Crystal record: Ba4Si5Ge3 (C2)

This crystal was built from BaGe2 (I41/amd) by replacing 62.5% of the Ge by Si in an ordered pattern.

Structure relaxed by PBEsol in the program VASP. Relaxed separately: the machine-learned potential PET-OMat-S.

Computing times, on virtual CPUs of a shared server
Method | k-points | One run
PBEsol (VASP) | 5×5×5 | 3.4 min on 4 CPUs
PET-OMat-S | n/a | under 1 s on 1 CPU
One run is the wall time to compute the 12-atom cell from scratch, at fixed geometry with those k-points, plus any analysis of its bands, orbitals and charges, which differs between methods.

The density of states is a broadened average over interpolated bands, and can be 20% or more from the value at the Fermi level itself.

Method | Formation energy (eV/atom) | Volume per atom (Å³) | Bulk modulus (GPa) | Density of states within 0.4 eV of E_F (states/eV per atom)
PBEsol | −0.438 | 25.80 | n/a | 0.34
PET-OMat-S | −0.376 | 26.99 | 40 | n/a

It has no band gap in PBEsol.

At 0 K, PET-OMat-S finds no imaginary vibration in a supercell of 48 atoms. Its PBEsol energy of mixing from BaGe2 and BaSi2 in the I41/amd structure is +6 meV/atom.

{"space_group": "C2 (No. 5)", "abc_angstrom": [6.583, 14.283, 6.586], "angles": [90, 90.7, 90], "sites": [["Si", "2b", 0, 0.9156, 0.5], ["Si", "2a", 0, 0.4201, 0], ["Si", "4c", 0.2407, 0.6654, 0.2429], ["Ge", "2b", 0, 0.0827, 0.5], ["Si", "2a", 0, 0.5841, 0], ["Ge", "4c", 0.2471, 0.8333, 0.2495], ["Ba", "4c", 0.2465, 0.2496, 0.251], ["Ba", "2b", 0, 0.4998, 0.5], ["Ba", "2a", 0, 0.0009, 0]]}